Crystal record: YLu3Fe4O12 (Pm)

The starting structure is that of Gd3YFe4O12 (Pm), with Gd replaced by Lu. With the Lu_3 pseudopotential, Lu's bonds to O and F come out up to about 1% shorter than in all-electron runs with the same functional, and volumes up to 4% smaller.

Method
VASP relaxed the atoms and the lattice in PBE+U, with PBE PAW potentials (O, Fe_pv, Y_sv, Lu_3), a 520 eV cutoff, Gaussian smearing of 0.05 eV, U = 5.3 eV on Fe d and 4×3×4 k-points along the computed cell's own vectors. r2SCAN was run once at that geometry, with no U, from the same starting spins. The spins are collinear and spin–orbit coupling is left out, so no moment has an orbital part. An atom's moment is the part within a sphere round it, so the atoms' moments needn't add up to the cell's. In a test, such moments on V to Ni lay typically 0.2 to 0.4 μB from measured ordered moments. In a test, a search of spin orders like the one below ended with antiparallel spins for three in four known antiferromagnets, and with parallel ones for seven in eight ferromagnets.

Computing times, on virtual CPUs of a shared Intel Xeon server
Method | k-points | Work | Runs | Total CPU time
PBE+U (VASP) | 4×3×4 | 1 cell of 20 atoms, relaxed | 6 | 2.2 h
r2SCAN (VASP) | 4×3×4 | 1 cell of 20 atoms, fixed geometry | 1 | 68 min
A total includes any relaxation, mostly from another method's geometry, and further runs for band edges, spin states, other properties or references, whose cells and meshes can differ.

The PBE+U formation energy is against the pure elements, each relaxed by the same method but with no U on Fe. It includes the fitted corrections of Wang et al. (2021) that the Materials Project uses: −0.687 eV for each O and −2.256 eV for each Fe. In a test on known compounds, such values lay typically 0.05 eV per atom from measured enthalpies, and over 0.18 in one case of ten. It doesn't show whether the crystal is stable against other compounds.

Structure
The crystal is monoclinic (Pm). Its 20-atom cell in fractional coordinates:
a, b, c = 5.247, 7.66, 5.58 Å; α, β, γ = 90°, 90.01°, 90°
O 0.1873 0.1873 0.8093
O 0.3066 0.8113 0.3025
O 0.8073 0.6831 0.1945
O 0.6896 0.3152 0.6923
O 0.8073 0.3169 0.1945
O 0.6896 0.6848 0.6923
O 0.1873 0.8127 0.8093
O 0.3066 0.1887 0.3025
O 0.6274 0 0.9567
O 0.8852 0 0.4497
O 0.3719 0.5 0.0501
O 0.1285 0.5 0.5521
Fe 0.4993 0.7484 0.9996
Fe 0.0009 0.2518 0.4994
Fe 0.4993 0.2516 0.9996
Fe 0.0009 0.7482 0.4994
Y 0.4807 0 0.5689
Lu 0.0237 0 0.0703
Lu 0.5226 0.5 0.4276
Lu 0.9781 0.5 0.9296

Spin moments in μB, in the same order of atoms:
PBE+U: −0.01 −0.01 0.01 0.01 −0.01 −0.01 0.01 0.01 0.00 0.00 0.00 0.00 4.23 4.22 −4.23 −4.22 0.00 0.00 0.00 0.00
r2SCAN: −0.01 −0.01 0.01 0.01 −0.01 −0.01 0.01 0.01 0.00 0.00 0.00 0.00 4.01 4.01 −4.01 −4.01 0.00 0.00 0.00 0.00

Results
Property | Method and value
Net spin moment of the 20-atom cell | PBE+U gives 0.00 μB, r2SCAN gives 0.00 μB
Formation energy | PBE+U gives −2.912 eV/atom
Volume | PBE+U gives 11.22 Å³ per atom

In PBE+U the state given has antiparallel spins that cancel, and a gap at the computed k-points. Its spins started with sizes of 5 μB on Fe. The crystal was first relaxed from a start with parallel spins, and two other patterns of signs were then tried at that geometry. The lower lay 166 meV per atom of Fe below the first state, so it was relaxed in its turn and is the one given. The first had parallel spins, with a net moment of 20.00 μB for this cell. An order that wasn't tried may lie lower. The relaxation kept the symmetry of the atoms and their starting spins. Any distortions of under 0.02 Å were then averaged out.